Computed properties of HfZrTi2Nb2N6 (P3m1)

HfZrTi2Nb2N6 was modelled from ZrTiNbN3 (P3m1; itself made from ZrN by substitution) by making a 1 + 1 superlattice of Zr and Hf (0001) planes.

The geometry is from PBEsol (Quantum ESPRESSO, 45 Ry cutoff) under symmetry constraints. Values from the machine-learned potential PET-OMAD-S and r2SCAN+rVV10 (VASP) follow a separate relaxation.

Computing times, on virtual CPUs of a shared server
Method | k-points | One run
PBEsol (Quantum ESPRESSO) | 12×12×2 | 4.6 min on 8 CPUs
r2SCAN+rVV10 (VASP) | 12×12×2 | not given
PET-OMAD-S | n/a | under 1 s on 1 CPU
One run is the wall time to compute the 12-atom cell from scratch, at fixed geometry with those k-points, plus any analysis of its bands, orbitals and charges, which differs between methods.

The density of states is a broadened average over interpolated bands, and can be 20% or more from the value at the Fermi level itself. The k-mesh alone can make changes of about 3% in the density of states, so its trend here is hardly resolved.

Trigonal, P3m1 (No. 156), with a = 3.089 Å, c = 15.189 Å
N 1a (0, 0, 0.0043), 1a (0, 0, 0.4996), 1c (2/3, 1/3, 0.3289), 1c (2/3, 1/3, 0.8250), 1b (1/3, 2/3, 0.1732), 1b (1/3, 2/3, 0.6710)
Ti 1a (0, 0, 0.2469), 1a (0, 0, 0.7468)
Hf 1b (1/3, 2/3, 0.4150)
Zr 1b (1/3, 2/3, 0.9147)
Nb 1c (2/3, 1/3, 0.0886), 1c (2/3, 1/3, 0.5862)

Method | Formation energy (eV/atom) | Volume per atom (Å³) | Bulk modulus (GPa) | Density of states within 0.4 eV of E_F (states/eV per atom)
PBEsol | −1.699 | 10.46 | n/a | 0.39
PET-OMAD-S | −1.686 | 10.47 | 271 | n/a
r2SCAN+rVV10 | −1.730 | 10.74 | n/a | 0.39

It has no band gap in PBEsol, and the states at the Fermi level are mainly Ti d and Nb d.

At 0 K, PET-OMAD-S finds it unstable, with imaginary vibration in a supercell of 48 atoms (down to 242i cm⁻¹).